Relaxed structures: Pd7Ag

In Pd7Ag, every Pd atom was replaced by Ni or Cu. Each began in the structure of Pd7Ag, and the atoms and the lattice relaxed within its symmetry.

Pd7Ag (Fm-3m), relaxed in rev-vdW-DF2 (VASP):
{"group": "Fm-3m", "cell": {"a": 7.857}, "sites": [["Ag", "4b", 0, 0, 0.5], ["Pd", "4a", 0, 0, 0], ["Pd", "24d", 0, 0.25, 0.25]]}

Pd7Ag (Fm-3m), relaxed in r2SCAN-L (VASP):
{"group": "Fm-3m", "cell": {"a": 7.92}, "sites": [["Ag", "4b", 0, 0, 0.5], ["Pd", "4a", 0, 0, 0], ["Pd", "24d", 0, 0.25, 0.25]]}

Pd7Ag (Fm-3m), relaxed in HSE12s (our DFT code):
{"group": "Fm-3m", "cell": {"a": 7.868}, "sites": [["Ag", "4b", 0, 0, 0.5], ["Pd", "4a", 0, 0, 0], ["Pd", "24d", 0, 0.25, 0.25]]}

Ni7Ag (Fm-3m), spin-polarized, relaxed in rev-vdW-DF2 (VASP):
{"group": "Fm-3m", "cell": {"a": 7.161}, "sites": [["Ag", "4b", 0, 0, 0.5], ["Ni", "4a", 0, 0, 0], ["Ni", "24d", 0, 0.25, 0.25]]}

Ni7Ag (Fm-3m), spin-polarized, relaxed in r2SCAN-L (VASP):
{"group": "Fm-3m", "cell": {"a": 7.177}, "sites": [["Ag", "4b", 0, 0, 0.5], ["Ni", "4a", 0, 0, 0], ["Ni", "24d", 0, 0.25, 0.25]]}

Cu7Ag (Fm-3m), relaxed in rev-vdW-DF2 (VASP):
{"group": "Fm-3m", "cell": {"a": 7.368}, "sites": [["Ag", "4b", 0, 0, 0.5], ["Cu", "4a", 0, 0, 0], ["Cu", "24d", 0, 0.25, 0.25]]}

Cu7Ag (Fm-3m), relaxed in r2SCAN-L (VASP):
{"group": "Fm-3m", "cell": {"a": 7.376}, "sites": [["Ag", "4b", 0, 0, 0.5], ["Cu", "4a", 0, 0, 0], ["Cu", "24d", 0, 0.25, 0.25]]}

Cu7Ag (Fm-3m), relaxed in HSE12s (our DFT code):
{"group": "Fm-3m", "cell": {"a": 7.454}, "sites": [["Ag", "4b", 0, 0, 0.5], ["Cu", "4a", 0, 0, 0], ["Cu", "24d", 0, 0.25, 0.25]]}

Ni7Ag (Fm-3m), held on the lattice of Pd7Ag, spin-polarized, relaxed in r2SCAN (our DFT code):
{"group": "Fm-3m", "cell": {"a": 7.859}, "sites": [["Ag", "4b", 0, 0, 0.5], ["Ni", "4a", 0, 0, 0], ["Ni", "24d", 0, 0.25, 0.25]]}

Ni7Ag (Fm-3m), held on the lattice of Pd7Ag, spin-polarized, relaxed in PBEsol (our DFT code):
{"group": "Fm-3m", "cell": {"a": 7.79}, "sites": [["Ag", "4b", 0, 0, 0.5], ["Ni", "4a", 0, 0, 0], ["Ni", "24d", 0, 0.25, 0.25]]}

Ni7Ag (Fm-3m), held on the lattice of Pd7Ag, spin-polarized, relaxed in rev-vdW-DF2 (VASP):
{"group": "Fm-3m", "cell": {"a": 7.857}, "sites": [["Ag", "4b", 0, 0, 0.5], ["Ni", "4a", 0, 0, 0], ["Ni", "24d", 0, 0.25, 0.25]]}

Ni7Ag (Fm-3m), held on the lattice of Pd7Ag, spin-polarized, relaxed in r2SCAN-L (VASP):
{"group": "Fm-3m", "cell": {"a": 7.92}, "sites": [["Ag", "4b", 0, 0, 0.5], ["Ni", "4a", 0, 0, 0], ["Ni", "24d", 0, 0.25, 0.25]]}

Ni7Ag (Fm-3m), held on the lattice of Pd7Ag, spin-polarized, relaxed in HSE06 (our DFT code):
{"group": "Fm-3m", "cell": {"a": 7.87}, "sites": [["Ag", "4b", 0, 0, 0.5], ["Ni", "4a", 0, 0, 0], ["Ni", "24d", 0, 0.25, 0.25]]}
